Ti12Cd2TlSn (P-6m2)

This crystal was built from Ti6InGa (P-6m2; itself made from Ti3In by substitution) by replacing 50% of the Ga by Sn in an ordered pattern, then replacing Ga by Tl, then replacing In by Cd.

How was it computed?
PBEsol: plane-wave DFT, gave the structure
MACE-MPA-0: machine-learned potential, relaxed for itself
r2SCAN: meta-GGA DFT, relaxed for itself

Computing times, on virtual CPUs of a shared Intel Xeon (Granite Rapids) server
Method | k-points | One run
PBEsol | 6×6×3 | 1.9 min on 1 CPU
r2SCAN | 6×6×3 | 70 s on 1 CPU
MACE-MPA-0 | n/a | under 1 s on 1 CPU
One run is the wall time to compute the 16-atom cell from scratch, at fixed geometry with those k-points, plus any analysis of its bands, orbitals and charges, which differs between methods.

The density of states is a broadened average over interpolated bands, and can be 20% or more from the value at the Fermi level itself.

Where are the atoms?
data_Ti12Cd2TlSn
_symmetry_space_group_name_H-M 'P-6m2'
_symmetry_Int_Tables_number 187
_cell_length_a 5.814
_cell_length_b 5.814
_cell_length_c 9.49
_cell_angle_alpha 90
_cell_angle_beta 90
_cell_angle_gamma 120
loop_
_atom_site_label
_atom_site_fract_x
_atom_site_fract_y
_atom_site_fract_z
Ti1 0.0017 0.5009 0.2478
Ti2 0.1698 0.3396 0
Ti3 0.1693 0.3385 0.5
Sn1 0.6667 0.3333 0
Tl1 0.6667 0.3333 0.5
Cd1 0 0 0.2503

What is known of its stability?
At 0 K, PBEsol finds no imaginary vibration at the zone centre.

What does the calculation predict?
Property | PBEsol | MACE-MPA-0 | r2SCAN
Formation energy (eV/atom) | −0.100 | −0.060 | −0.077
Volume per atom (Å³) | 17.36 | 17.99 | 17.87
Bulk modulus (GPa) | n/a | 110 | n/a
Density of states within 0.4 eV of E_F (states/eV per atom) | 1.25 | n/a | 1.14
Highest phonon at Γ (cm⁻¹) | 259 | 191 | n/a

It has no band gap in PBEsol, and the states at the Fermi level are mainly Ti d.